BaCu2InSn (I-4m2)

BaCu2InSn was modelled from BaAu2InSn (I-4m2) by replacing Au by Cu.

We optimised the atoms and lattice with plane-wave r2SCAN, keeping the symmetry. For comparison we relaxed it with the hybrid HSE06.

Computing times, on virtual CPUs of a shared AMD EPYC server
Method | k-points | One run
r2SCAN | 9×9×9 | 91 s on 1 CPU
r2SCAN+SOC | 9×9×9 | 2.3 min on 1 CPU
HSE06 | 7×7×7 | 75 s on 6 CPUs
One run is the wall time to compute the 5-atom cell from scratch, at fixed geometry with those k-points, plus any analysis of its bands, orbitals and charges, which differs between methods.

The plasma energy is the unscreened one, from the bands' slopes on the Fermi surface, which was sampled on a fine grid of its own, and not on the k-mesh. It is not the plasmon's energy, which is shifted by transitions between bands. Among metals that have been measured, Drude fits to optical data mostly come within 10% of such values for simple and noble metals. They are up to about 40% lower for transition metals and their compounds, and lower still for strongly correlated ones. The mean over directions is a root mean square, and can be far from the value in any one direction: here the values in the basal plane and along c differ by a factor of up to 1.5. The resistivity is only the part that phonons cause in a perfect, ordered crystal, by the Boltzmann equation with harmonic phonons and no thermal expansion. In tests, half of 74 compounds measured 1.1 to 2 times r2SCAN's value, or 1.2 to 2.1 times PBEsol's, in part from their defects. A quarter measured more, carbides often several times as much, and a few about a third less than was computed. The mean over directions is the inverse of the mean conductivity, and is near a polycrystal's value. HSE06 tends to make a metal's bands too wide and its moments too large, so a GGA is often nearer to measurement.

The crystal is tetragonal (I-4m2). Its primitive cell in JSON:
{"lattice_angstrom": [[0.0, -4.5492, 0.0], [-4.5492, 0.0, 0.0], [2.2746, -2.2746, -5.7028]], "species": ["In", "Sn", "Ba", "Cu", "Cu"], "fractional": [[0.25, 0.25, 0.5], [0.75, 0.75, 0.5], [0.0, 0.0, 0.0], [0.3847, 0.6153, 0.2307], [0.6153, 0.3847, 0.7693]]}

Property | Method and value
Formation energy (eV/atom) | r2SCAN gives −0.253, HSE06 gives −0.252
Volume per atom (Å³) | r2SCAN gives 23.60, HSE06 gives 24.17
Resistivity from phonons at 300 K (mean over directions), in μΩ cm | r2SCAN gives 22.1
Drude plasma energy (mean over directions), in eV | r2SCAN gives 5.10

It has no band gap in r2SCAN. It has none in HSE06 either.

At 0 K, r2SCAN finds no imaginary vibration in a supercell of 135 atoms.